Relaxed structures: W4Ni9

Films of W4Ni9 with (10-11) faces were cut to different thicknesses. Each has the bulk's composition, and bare surfaces. The in-plane lattice was held at the bulk's, and all atoms relaxed.

The (10-11) surface of W4Ni9 (R-3m), 3.9 Å film, relaxed in r2SCAN:
13
Lattice="8.7696 0.0024 0 -1.2211 4.4614 0 0 0 16.574" pbc="T T F"
Ni 5.828 1.595 6.7
Ni 3.922 3.471 6.841
W 6.345 4.134 7.252
W 3.654 1 7.622
Ni 1.125 1.508 7.767
Ni 0.515 3.736 7.767
Ni 7.548 2.066 8.287
Ni 5.811 0.393 8.807
Ni 5.201 2.621 8.807
W 2.672 3.129 8.952
W 7.53 4.459 9.322
Ni 2.404 0.658 9.733
Ni 0.498 2.534 9.874

The (10-11) surface of W4Ni9 (R-3m), 3.9 Å film, relaxed in PBEsol:
13
Lattice="8.7393 -0.0002 0 -1.2182 4.4508 0 0 0 16.574" pbc="T T F"
Ni 5.811 1.591 6.696
Ni 3.911 3.462 6.848
W 6.328 4.124 7.248
W 3.642 0.997 7.621
Ni 1.121 1.504 7.772
Ni 0.513 3.727 7.772
Ni 7.521 2.059 8.287
Ni 5.79 0.39 8.802
Ni 5.182 2.613 8.802
W 2.661 3.12 8.953
W 7.496 4.444 9.326
Ni 2.392 0.655 9.726
Ni 0.492 2.527 9.878

The (10-11) surface of W4Ni9 (R-3m), 7.9 Å film, relaxed in r2SCAN:
26
Lattice="8.7696 0.0024 0 -1.2211 4.4614 0 0 0 20.52" pbc="T T F"
Ni 5.732 1.569 6.612
Ni 4.059 3.509 6.789
W 6.511 4.18 7.221
W 3.589 0.982 7.744
Ni 1.057 1.467 7.822
Ni 0.436 3.737 7.822
Ni 7.53 2.061 8.122
Ni 5.886 0.413 8.699
Ni 5.276 2.642 8.699
W 2.731 3.145 8.976
W 7.225 4.375 9.684
Ni 0.397 2.507 9.821
Ni 2.044 0.559 9.993
Ni 4.281 1.172 10.527
Ni 4.707 3.686 10.699
W 6.649 1.82 10.836
W 2.374 3.047 11.544
Ni 0.439 1.318 11.821
Ni -0.172 3.551 11.821
Ni 6.343 4.134 12.398
Ni 5.269 0.264 12.698
Ni 4.669 2.456 12.698
W 2.736 0.749 12.776
W 7.363 2.015 13.299
Ni 1.045 2.684 13.731
Ni 0.593 0.162 13.908

The (10-11) surface of W4Ni9 (R-3m), 7.9 Å film, relaxed in PBEsol:
26
Lattice="8.7393 -0.0002 0 -1.2182 4.4508 0 0 0 20.52" pbc="T T F"
Ni 5.715 1.564 6.621
Ni 4.027 3.494 6.804
W 6.482 4.166 7.224
W 3.572 0.978 7.752
Ni 1.052 1.464 7.821
Ni 0.432 3.726 7.821
Ni 7.501 2.053 8.134
Ni 5.862 0.409 8.704
Ni 5.253 2.633 8.704
W 2.716 3.135 8.98
W 7.198 4.362 9.686
Ni 0.393 2.5 9.821
Ni 2.04 0.558 9.986
Ni 4.263 1.167 10.534
Ni 4.692 3.676 10.699
W 6.626 1.814 10.834
W 2.369 3.04 11.54
Ni 0.441 1.316 11.816
Ni -0.168 3.543 11.816
Ni 6.323 4.123 12.386
Ni 5.251 0.261 12.699
Ni 4.652 2.45 12.699
W 2.731 0.748 12.768
W 7.343 2.01 13.296
Ni 1.058 2.682 13.716
Ni 0.588 0.161 13.899

The (10-11) surface of W4Ni9 (R-3m), 11.8 Å film, relaxed in r2SCAN:
39
Lattice="8.7696 0.0024 0 -1.2211 4.4614 0 0 0 24.466" pbc="T T F"
Ni 5.737 1.57 6.595
Ni 4.01 3.495 6.797
W 6.523 4.183 7.22
W 3.595 0.984 7.724
Ni 1.072 1.473 7.825
Ni 0.452 3.74 7.825
Ni 7.546 2.065 8.113
Ni 5.894 0.419 8.669
Ni 5.286 2.641 8.669
W 2.721 3.143 9.026
W 7.209 4.371 9.693
Ni 0.39 2.505 9.843
Ni 2.009 0.55 9.989
Ni 4.259 1.166 10.432
Ni 4.665 3.675 10.627
W 6.628 1.814 10.853
W 2.341 3.038 11.613
Ni 0.426 1.33 11.852
Ni -0.177 3.534 11.852
Ni 6.326 4.129 12.233
Ni 5.281 0.261 12.614
Ni 4.678 2.465 12.614
W 2.763 0.756 12.853
W 7.245 1.983 13.613
Ni 0.439 0.12 13.839
Ni 0.845 2.629 14.034
Ni 3.095 3.245 14.477
Ni 4.714 1.29 14.623
W 5.443 3.888 14.773
W 2.383 0.652 15.44
Ni -0.182 1.153 15.797
Ni -0.791 3.376 15.797
Ni 6.327 1.732 16.353
Ni 4.652 0.055 16.641
Ni 4.031 2.322 16.641
W 1.509 2.811 16.742
W 6.129 4.075 17.246
Ni 1.094 0.299 17.669
Ni 8.136 2.227 17.871

The (10-11) surface of W4Ni9 (R-3m), 11.8 Å film, relaxed in PBEsol:
39
Lattice="8.7393 -0.0002 0 -1.2182 4.4508 0 0 0 24.466" pbc="T T F"
Ni 5.719 1.565 6.607
Ni 3.983 3.482 6.815
W 6.496 4.17 7.227
W 3.578 0.979 7.74
Ni 1.065 1.469 7.828
Ni 0.447 3.729 7.828
Ni 7.515 2.057 8.128
Ni 5.87 0.414 8.678
Ni 5.263 2.633 8.678
W 2.705 3.132 9.035
W 7.181 4.358 9.7
Ni 0.384 2.497 9.846
Ni 2.005 0.549 9.985
Ni 4.24 1.16 10.441
Ni 4.646 3.664 10.633
W 6.604 1.808 10.858
W 2.33 3.03 11.616
Ni 0.425 1.326 11.849
Ni -0.177 3.526 11.849
Ni 6.303 4.117 12.233
Ni 5.262 0.258 12.617
Ni 4.66 2.458 12.617
W 2.755 0.754 12.85
W 7.22 1.976 13.608
Ni 0.439 0.12 13.833
Ni 0.845 2.623 14.025
Ni 3.08 3.235 14.481
Ni 4.701 1.287 14.62
W 5.425 3.877 14.766
W 2.38 0.652 15.431
Ni -0.178 1.151 15.788
Ni -0.785 3.37 15.788
Ni 6.309 1.727 16.338
Ni 4.638 0.055 16.638
Ni 4.02 2.315 16.638
W 1.507 2.804 16.726
W 6.111 4.065 17.239
Ni 1.101 0.301 17.651
Ni 8.105 2.218 17.859
